Relaxed structures: InBi2

In InBi2, a fraction x of the Bi atoms was replaced by Sb. Every composition used one cell of 6 atoms with 4 of these sites, and the atoms and the lattice relaxed.

InBi2 (P6/mmm), relaxed in r2SCAN (VASP) (doubtful: the k-mesh, or the interpolation on it, may be too coarse):
{"group": "P6/mmm", "cell": {"a": 5.735, "c": 3.297}, "sites": [["Bi", "2d", "1/3", "2/3", 0.5], ["In", "1a", 0, 0, 0]]}

InBi2 (P6/mmm), relaxed in PBEsol (VASP) (doubtful: the k-mesh, or the interpolation on it, may be too coarse):
{"group": "P6/mmm", "cell": {"a": 5.648, "c": 3.257}, "sites": [["Bi", "2d", "1/3", "2/3", 0.5], ["In", "1a", 0, 0, 0]]}

InBi2 (P6/mmm), relaxed in r2SCAN+rVV10 (VASP) (doubtful: the k-mesh, or the interpolation on it, may be too coarse):
{"group": "P6/mmm", "cell": {"a": 5.702, "c": 3.272}, "sites": [["Bi", "2d", "1/3", "2/3", 0.5], ["In", "1a", 0, 0, 0]]}

InBi2 (P6/mmm), relaxed in LDA (CP2K) (doubtful: the k-mesh, or the interpolation on it, may be too coarse):
{"group": "P6/mmm", "cell": {"a": 5.628, "c": 3.229}, "sites": [["Bi", "2d", "1/3", "2/3", 0.5], ["In", "1a", 0, 0, 0]]}

In2Bi3Sb (P-6m2), unstable to distortion according to a learned potential, relaxed in r2SCAN (VASP) (doubtful: the k-mesh, or the interpolation on it, may be too coarse):
{"group": "P-6m2", "cell": {"a": 5.701, "c": 6.504}, "sites": [["Bi", "1c", "1/3", "2/3", 0], ["Bi", "1d", "1/3", "2/3", 0.5], ["Bi", "1f", "2/3", "1/3", 0.5], ["In", "2g", 0, 0, 0.2467], ["Sb", "1e", "2/3", "1/3", 0]]}

In2Bi3Sb (P-6m2), unstable to distortion according to a learned potential, relaxed in PBEsol (VASP) (doubtful: the k-mesh, or the interpolation on it, may be too coarse):
{"group": "P-6m2", "cell": {"a": 5.612, "c": 6.429}, "sites": [["Bi", "1c", "1/3", "2/3", 0], ["Bi", "1d", "1/3", "2/3", 0.5], ["Bi", "1f", "2/3", "1/3", 0.5], ["In", "2g", 0, 0, 0.2473], ["Sb", "1e", "2/3", "1/3", 0]]}

In2Bi3Sb (P-6m2), unstable to distortion according to a learned potential, relaxed in r2SCAN+rVV10 (VASP) (doubtful: the k-mesh, or the interpolation on it, may be too coarse):
{"group": "P-6m2", "cell": {"a": 5.671, "c": 6.456}, "sites": [["Bi", "1c", "1/3", "2/3", 0], ["Bi", "1d", "1/3", "2/3", 0.5], ["Bi", "1f", "2/3", "1/3", 0.5], ["In", "2g", 0, 0, 0.2471], ["Sb", "1e", "2/3", "1/3", 0]]}

In2Bi3Sb (P-6m2), unstable to distortion according to a learned potential, relaxed in LDA (CP2K) (doubtful: the k-mesh, or the interpolation on it, may be too coarse):
{"group": "P-6m2", "cell": {"a": 5.594, "c": 6.384}, "sites": [["Bi", "1c", "1/3", "2/3", 0], ["Bi", "1d", "1/3", "2/3", 0.5], ["Bi", "1f", "2/3", "1/3", 0.5], ["In", "2g", 0, 0, 0.2474], ["Sb", "1e", "2/3", "1/3", 0]]}

InBiSb (P63/mmc), unstable to distortion according to a learned potential, relaxed in PBEsol (VASP) (doubtful: the k-mesh, or the interpolation on it, may be too coarse):
{"group": "P6_3/mmc", "cell": {"a": 5.577, "c": 6.331}, "sites": [["Bi", "2c", "1/3", "2/3", 0.25], ["In", "2a", 0, 0, 0], ["Sb", "2d", "1/3", "2/3", 0.75]]}

InBiSb (P63/mmc), unstable to distortion according to a learned potential, relaxed in r2SCAN+rVV10 (VASP) (doubtful: the k-mesh, or the interpolation on it, may be too coarse):
{"group": "P6_3/mmc", "cell": {"a": 5.641, "c": 6.349}, "sites": [["Bi", "2c", "1/3", "2/3", 0.25], ["In", "2a", 0, 0, 0], ["Sb", "2d", "1/3", "2/3", 0.75]]}

InBiSb (P63/mmc), unstable to distortion according to a learned potential, relaxed in LDA (CP2K) (doubtful: the k-mesh, or the interpolation on it, may be too coarse):
{"group": "P6_3/mmc", "cell": {"a": 5.559, "c": 6.301}, "sites": [["Bi", "2c", "1/3", "2/3", 0.25], ["In", "2a", 0, 0, 0], ["Sb", "2d", "1/3", "2/3", 0.75]]}

In2BiSb3 (P-6m2), unstable to distortion according to a learned potential, relaxed in PBEsol (VASP) (doubtful: the k-mesh, or the interpolation on it, may be too coarse):
{"group": "P-6m2", "cell": {"a": 5.527, "c": 6.267}, "sites": [["Bi", "1b", 0, 0, 0.5], ["In", "2i", "2/3", "1/3", 0.2477], ["Sb", "1a", 0, 0, 0], ["Sb", "1c", "1/3", "2/3", 0], ["Sb", "1d", "1/3", "2/3", 0.5]]}

In2BiSb3 (P-6m2), unstable to distortion according to a learned potential, relaxed in r2SCAN+rVV10 (VASP) (doubtful: the k-mesh, or the interpolation on it, may be too coarse):
{"group": "P-6m2", "cell": {"a": 5.59, "c": 6.284}, "sites": [["Bi", "1b", 0, 0, 0.5], ["In", "2i", "2/3", "1/3", 0.2477], ["Sb", "1a", 0, 0, 0], ["Sb", "1c", "1/3", "2/3", 0], ["Sb", "1d", "1/3", "2/3", 0.5]]}

In2BiSb3 (P-6m2), unstable to distortion according to a learned potential, relaxed in LDA (CP2K) (doubtful: the k-mesh, or the interpolation on it, may be too coarse):
{"group": "P-6m2", "cell": {"a": 5.515, "c": 6.237}, "sites": [["Bi", "1b", 0, 0, 0.5], ["In", "2i", "2/3", "1/3", 0.2479], ["Sb", "1a", 0, 0, 0], ["Sb", "1c", "1/3", "2/3", 0], ["Sb", "1d", "1/3", "2/3", 0.5]]}

InSb2 (P6/mmm), relaxed in r2SCAN (VASP) (doubtful: the k-mesh, or the interpolation on it, may be too coarse):
{"group": "P6/mmm", "cell": {"a": 5.572, "c": 3.115}, "sites": [["In", "1a", 0, 0, 0], ["Sb", "2d", "1/3", "2/3", 0.5]]}

InSb2 (P6/mmm), relaxed in PBEsol (VASP) (doubtful: the k-mesh, or the interpolation on it, may be too coarse):
{"group": "P6/mmm", "cell": {"a": 5.482, "c": 3.095}, "sites": [["In", "1a", 0, 0, 0], ["Sb", "2d", "1/3", "2/3", 0.5]]}

InSb2 (P6/mmm), relaxed in r2SCAN+rVV10 (VASP) (doubtful: the k-mesh, or the interpolation on it, may be too coarse):
{"group": "P6/mmm", "cell": {"a": 5.545, "c": 3.1}, "sites": [["In", "1a", 0, 0, 0], ["Sb", "2d", "1/3", "2/3", 0.5]]}

InSb2 (P6/mmm), relaxed in LDA (CP2K) (doubtful: the k-mesh, or the interpolation on it, may be too coarse):
{"group": "P6/mmm", "cell": {"a": 5.47, "c": 3.084}, "sites": [["In", "1a", 0, 0, 0], ["Sb", "2d", "1/3", "2/3", 0.5]]}
